Hexagonal TaNbVN3 from first principles

The starting structure is that of TaN (P-62m), with 1/3 of the Ta replaced by V and 1/3 of the Ta replaced by Nb in one ordered arrangement.

PBEsol: plane-wave DFT (VASP), gave the structure
PET-OMat-S: machine-learned potential, relaxed for itself

Computing times, on virtual CPUs of a shared server
Method | k-points | One run
PBEsol (VASP) | 9×9×13 | 2.4 min on 1 CPU
PET-OMat-S | n/a | under 1 s on 1 CPU
One run is the wall time to compute the 6-atom cell from scratch, at fixed geometry with those k-points, plus any analysis of its bands, orbitals and charges, which differs between methods.

The density of states is a broadened average over interpolated bands, and can be 20% or more from the value at the Fermi level itself. The orbitals' densities at the program's own Fermi level add up to more than the PBEsol density of states. Two such values in three are over 10% too low, and some by half.

Property | PBEsol | PET-OMat-S
Formation energy (eV/atom) | −1.259 | −1.017
Volume per atom (Å³) | 10.50 | 10.91
Bulk modulus (GPa) | n/a | 277
Density of states at E_F (states/eV per atom) | 0.19 | n/a

It has no band gap in PBEsol.

At 0 K, PET-OMat-S finds no imaginary vibration in a supercell of 48 atoms.

The crystal is hexagonal (P-6). Its primitive cell in POSCAR format:
TaNbVN3
1.0
0 -4.4036 2.5424
0 4.4036 2.5424
-2.813 0 0
N V Nb Ta
3 1 1 1
Direct
0.3907 0.9891 0
0.5984 0.6093 0
0.0109 0.4016 0
0.3333 0.6667 0.5
0.6667 0.3333 0.5
0 0 0